Relaxed structures: O

In pure O, every O atom was replaced by S or Se. Each began in the structure of O, and the atoms and the lattice relaxed within its symmetry.

O (Cmcm), relaxed in rVV10 (VASP):
{"group": "Cmcm", "cell": {"a": 7.415, "b": 4.031, "c": 3.087}, "sites": [["O", "8g", 0.0835, 0.1866, 0.75]]}

O (Cmcm), relaxed in LDA (GPAW):
{"group": "Cmcm", "cell": {"a": 7.222, "b": 3.895, "c": 2.945}, "sites": [["O", "8g", 0.0831, 0.186, 0.75]]}

O (Cmcm), relaxed in vdW-DF3-opt1 (Quantum ESPRESSO):
{"group": "Cmcm", "cell": {"a": 7.397, "b": 4.007, "c": 3.007}, "sites": [["O", "8g", 0.082, 0.1845, 0.75]]}

O (Cmcm), relaxed in optB88-vdW (CP2K):
{"group": "Cmcm", "cell": {"a": 7.449, "b": 4.055, "c": 3.062}, "sites": [["O", "8g", 0.0834, 0.1851, 0.75]]}

S (Cmcm), relaxed in rVV10 (VASP):
{"group": "Cmcm", "cell": {"a": 9.475, "b": 5.134, "c": 3.969}, "sites": [["S", "8g", 0.1004, 0.1919, 0.75]]}

S (Cmcm), relaxed in optB88-vdW (CP2K):
{"group": "Cmcm", "cell": {"a": 9.541, "b": 5.162, "c": 3.947}, "sites": [["S", "8g", 0.1003, 0.192, 0.75]]}

Se (Cmcm), unstable to distortion according to a learned potential, relaxed in rVV10 (VASP):
{"group": "Cmcm", "cell": {"a": 10.004, "b": 5.54, "c": 4.315}, "sites": [["Se", "8g", 0.1107, 0.1952, 0.75]]}

Se (Cmcm), unstable to distortion according to a learned potential, relaxed in LDA (GPAW):
{"group": "Cmcm", "cell": {"a": 9.492, "b": 5.441, "c": 4.117}, "sites": [["Se", "8g", 0.1144, 0.1902, 0.75]]}

Se (Cmcm), unstable to distortion according to a learned potential, relaxed in vdW-DF3-opt1 (Quantum ESPRESSO):
{"group": "Cmcm", "cell": {"a": 9.822, "b": 5.492, "c": 4.169}, "sites": [["Se", "8g", 0.1105, 0.1918, 0.75]]}

Se (Cmcm), unstable to distortion according to a learned potential, relaxed in optB88-vdW (CP2K):
{"group": "Cmcm", "cell": {"a": 10.143, "b": 5.606, "c": 4.287}, "sites": [["Se", "8g", 0.1092, 0.1927, 0.75]]}
